Computed properties of Hf2PdNiSi4 (Pm)

The starting structure is that of NiSi (Pnma), with 1/2 of the Ni replaced by Hf and 1/4 of the Ni replaced by Pd in one ordered arrangement.

We optimised the atoms and lattice with plane-wave r2SCAN in VASP, keeping the symmetry. We then ran the hybrid HSE06 (VASP) on the result. For comparison we relaxed it with PBEsol (VASP) and the machine-learned potential PET-OMat-S.

Computing times, on virtual CPUs of a shared Intel Xeon server
Method | k-points | One run
r2SCAN (VASP) | 6×12×5 | 4.6 min on 6 CPUs
PBEsol (VASP) | 6×12×5 | 5.8 min on 1 CPU
LAK (VASP) | 6×12×5 | 20 min on 2 CPUs
SCAN+rVV10 (VASP) | 6×12×5 | 5.2 min on 16 CPUs
HSE06 (VASP) | 6×12×6 | 39 min on 16 CPUs
PET-OMat-S | n/a | under 1 s on 1 CPU
One run is the wall time to compute the 8-atom cell from scratch, at fixed geometry with those k-points, plus any analysis of its bands, orbitals and charges, which differs between methods. HSE06 (VASP) takes its exact exchange from every second k-point along each axis.

The properties listed below are for a state with no moment on Ni. Optical values are for the mean permittivity over polarisations, from direct transitions, broadened by 0.1 eV or more, and lack excitons, local fields and phonons. They have a k-mesh of their own (10×18×8), which can leave them a few per cent off. Free electrons have Gaussian fillings of 0.2 eV here, and an assumed damping of 0.1 eV. In tests on known metals, the reflectance of orange or red light was typically 5 points off, but up to 30 in coloured ones such as copper and gold. In tests on known crystals, the index and extinction at 193 nm were typically 0.1 off, and at times 0.6. HSE06 tends to make a metal's bands too wide and its moments too large, so a GGA is often nearer to measurement. The density of states is a broadened average over interpolated bands, and can be 20% or more from the value at the Fermi level itself.

Monoclinic, Pm (No. 6), with a = 6.020 Å, b = 3.033 Å, c = 6.807 Å, β = 90.2°
Si 1b (0.835, 1/2, 0.510), 1a (0.160, 0, 0.416), 1b (0.322, 1/2, 0.988), 1a (0.689, 0, 0.079)
Ni 1b (0.994, 1/2, 0.187)
Pd 1b (0.492, 1/2, 0.315)
Hf 1a (0.503, 0, 0.695), 1a (0.004, 0, 0.810)

At 0 K, PET-OMat-S finds no imaginary vibration in a supercell of 16 atoms.

Formation energy (eV/atom): r2SCAN gives −0.395, PBEsol gives −0.504, PET-OMat-S gives −0.427
Volume per atom (Å³): r2SCAN gives 15.54, PBEsol gives 15.22, PET-OMat-S gives 15.72
Reflectance at 589 nm (%): r2SCAN gives 53.1, PBEsol gives 54.5
Refractive index at 589 nm: r2SCAN gives 3.45, PBEsol gives 3.72
Extinction coefficient at 193 nm: r2SCAN gives 2.50, PBEsol gives 2.60
Bulk modulus (GPa): PET-OMat-S gives 135
Density of states at E_F (states/eV per atom): r2SCAN gives 0.48, HSE06 gives 0.37, PBEsol gives 0.51

It has no band gap in r2SCAN. It has none in HSE06 either.